Relaxed structures: GeO2

Films of GeO2 with (100) faces were cut to different thicknesses. Each has the bulk's composition, and bare surfaces. The in-plane lattice was held at the bulk's, and all atoms relaxed.

The (100) surface of GeO2 (Pbcn), 4.4 Å film, relaxed in PBE (Quantum ESPRESSO):
12
Lattice="5.4023 0 0 0 4.8348 0 0 0 17.2183" pbc="T T F"
O 0.307 0.287 6.531
O 5.095 2.705 6.531
Ge 4.804 1.32 7.618
Ge 0.598 3.738 7.618
O 3.297 2.019 8.355
O 2.106 4.436 8.355
O 0.595 2.019 8.864
O 4.807 4.436 8.864
Ge 2.103 1.32 9.601
Ge 3.3 3.738 9.601
O 3.009 0.287 10.688
O 2.394 2.705 10.688

The (100) surface of GeO2 (Pbcn), 6.6 Å film, relaxed in PBE (Quantum ESPRESSO):
18
Lattice="5.4023 0 0 0 4.8348 0 0 0 19.4061" pbc="T T F"
O 0.503 0.305 6.514
O 4.899 2.723 6.514
Ge 4.795 1.295 7.576
Ge 0.608 3.712 7.576
O 3.319 2.044 8.618
O 0.72 2.09 8.609
O 2.083 4.462 8.618
O 4.682 4.507 8.609
Ge 1.968 1.209 9.703
Ge 3.434 3.626 9.703
O 0.72 0.328 10.797
O 3.319 0.373 10.788
O 4.682 2.745 10.797
O 2.083 2.791 10.788
Ge 4.795 1.123 11.83
Ge 0.608 3.54 11.83
O 0.503 2.112 12.892
O 4.899 4.529 12.892

The (100) surface of GeO2 (Pbcn), 8.8 Å film, relaxed in PBE (Quantum ESPRESSO):
24
Lattice="5.4023 0 0 0 4.8348 0 0 0 21.5938" pbc="T T F"
O 0.499 0.302 6.501
O 4.903 2.719 6.501
Ge 4.787 1.291 7.564
Ge 0.615 3.709 7.564
O 3.338 2.034 8.64
O 0.719 2.075 8.59
O 2.064 4.451 8.64
O 4.683 4.492 8.59
Ge 1.915 1.188 9.709
Ge 3.487 3.605 9.709
O 3.304 0.363 10.737
O 2.098 2.78 10.737
O 0.603 0.363 10.856
O 4.799 2.78 10.856
Ge 4.616 1.188 11.885
Ge 0.786 3.605 11.885
O 0.637 2.034 12.953
O 3.42 2.075 13.004
O 1.982 4.492 13.004
O 4.765 4.451 12.953
Ge 2.086 1.291 14.03
Ge 3.316 3.709 14.03
O 3.2 0.302 15.093
O 2.202 2.719 15.093
